Magnetic moments of PrCo9Ge2 (I41/amd)

The starting structure is that of CeNi9Si2 (I41/amd), with Ce replaced by Pr, Ni replaced by Co, and Si replaced by Ge.

VASP relaxed the atoms and the lattice in PBE, with PBE PAW potentials (Co, Ge_d, Pr_3), a 520 eV cutoff, Gaussian smearing of 0.1 eV and 5×5×5 k-points along the computed cell's own vectors. The spins are collinear and spin–orbit coupling is left out, so no moment has an orbital part. An atom's moment is the part within a sphere round it, so the atoms' moments needn't add up to the cell's. In a test, such moments on V to Ni lay typically 0.2 to 0.4 μB from measured ordered moments.

Computing times, on virtual CPUs of a shared server
Method | k-points | Work | Runs | Total CPU time
PBE (VASP) | 5×5×5 | 1 cell of 24 atoms, relaxed | 2 | 2.5 h
A total includes any relaxation, mostly from another method's geometry, and further runs for band edges, spin states, other properties or references, whose cells and meshes can differ.

The 4f electrons of Pr are frozen in the core, as in Pr³⁺, so no computed moment includes theirs. By Hund's rules the free ion has 3.2 μB, from spin and orbit together, and a crystal's field can lower that. The PBE formation energy is against the pure elements, each relaxed by the same method, and has no fitted corrections. In a test on known compounds, such values lay typically 0.05 eV per atom from measured enthalpies, and over 0.18 in one case of ten. It doesn't show whether the crystal is stable against other compounds.

The crystal is tetragonal (I41/amd). Its 24-atom cell in extended XYZ format, in Å:
24
Lattice="-4.9274 4.9274 3.2085 4.9274 -4.9274 3.2085 4.9274 4.9274 -3.2085" pbc="T T T"
Co 0 0 0
Co 0 4.927 1.604
Co 2.061 3.702 0.361
Co 2.867 -1.226 3.57
Co 3.702 -2.867 1.965
Co 6.153 -2.867 1.965
Co 2.061 6.153 0.361
Co 2.867 1.226 3.57
Co 3.702 2.867 1.965
Co 6.153 2.867 1.965
Co 7.794 1.226 1.243
Co 2.061 1.226 1.243
Co 1.226 2.867 2.847
Co -1.226 2.867 2.847
Co 7.794 -1.226 1.243
Co 2.061 -1.226 1.243
Co 6.153 2.061 -0.361
Co 3.702 2.061 -0.361
Ge 0 2.464 0.802
Ge 2.464 4.927 2.406
Ge -2.464 4.927 2.406
Ge 0 7.391 0.802
Pr 4.927 0 1.604
Pr 0 0 3.209

Spin moments in μB, without the 4f electrons of Pr, in the same order of atoms:
PBE: 0.94 0.94 1.21 1.21 1.21 1.21 1.21 1.21 1.21 1.21 1.21 1.21 1.21 1.21 1.21 1.21 1.21 1.21 −0.08 −0.08 −0.08 −0.08 −0.15 −0.15

Net spin moment of the 24-atom cell, without the 4f electrons of Pr: PBE gives 20.04 μB
Formation energy: PBE gives −0.128 eV/atom
Volume: PBE gives 12.98 Å³ per atom

In PBE the state given has parallel spins, and no gap or one of under 0.1 eV. Its spins started with sizes of 2.5 μB on Co. The crystal was relaxed from a start with parallel spins. No other order was tried, so the true one is left open. The relaxation kept the symmetry of the atoms and their starting spins. Any distortions of under 0.02 Å were then averaged out.